LaY2Tl3Se6 (C2/m)

LaY2Tl3Se6 was modelled from SmTlSe2 (R-3m) by replacing Sm by La, then replacing 66.7% of the La by Y in an ordered pattern.

r2SCAN: meta-GGA DFT (our DFT code), gave the structure
HSE06: hybrid DFT (VASP), at the r2SCAN geometry
PBEsol: plane-wave DFT (our DFT code), relaxed for itself
SevenNet-l3i5: machine-learned potential, relaxed for itself

Computing times, on virtual CPUs of a shared Intel Xeon server
Method | k-points | One run
r2SCAN (our DFT code) | 4×4×3 | 2.2 min on 2 CPUs
PBEsol (our DFT code) | 4×4×3 | 1.7 min on 1 CPU
r2SCAN+rVV10+SOC (our DFT code) | 4×4×3 | 3.3 min on 4 CPUs
HSE06 (VASP) | 2×2×2 | not given
SevenNet-l3i5 | n/a | 1.1 s on 1 CPU
One run is the wall time to compute the 12-atom cell from scratch, at fixed geometry with those k-points, plus any analysis of its bands, orbitals and charges, which differs between methods.

Spin-orbit coupling is left out of the properties listed below, though the crystal holds Tl.

data_LaY2Tl3Se6
_symmetry_space_group_name_H-M 'C2/m'
_symmetry_Int_Tables_number 12
_cell_length_a 7.369
_cell_length_b 12.754
_cell_length_c 8.1
_cell_angle_alpha 90
_cell_angle_beta 107.63
_cell_angle_gamma 90
loop_
_atom_site_label
_atom_site_fract_x
_atom_site_fract_y
_atom_site_fract_z
Se1 0.2578 0.3271 0.2921
Se2 0.2773 0 0.295
Y1 0 0.3333 0.5
La1 0 0 0.5
Tl1 0 0.1647 0
Tl2 0 0.5 0

La has 6 Se at 3.00 to 3.01 Å; Y has 6 Se at 2.88 to 2.90 Å; Tl has 6 Se at 3.28 to 3.37 Å.

Property | r2SCAN | HSE06 | PBEsol | SevenNet-l3i5
Band gap (eV) | 1.72 | 2.00 | 1.12 | n/a
Formation energy (eV/atom) | −1.635 | n/a | −1.376 | −1.417
Volume per atom (Å³) | 30.23 | n/a | 28.78 | 30.74
Mean static permittivity | 21.9 | n/a | 22.3 | n/a
Bulk modulus (GPa) | n/a | n/a | 43 | 38
Harmonic-mean hole mass (m_e) | 0.31 | n/a | 0.26 | n/a
Mean electronic permittivity | 7.13 | n/a | 8.50 | n/a

In r2SCAN the gap is indirect; the valence edge is mainly Se p and Tl s.

At 0 K, r2SCAN finds no imaginary vibration at the zone centre. Its r2SCAN energy of mixing from LaTlSe2 and YTlSe2 in the R-3m structure is +5 meV/atom.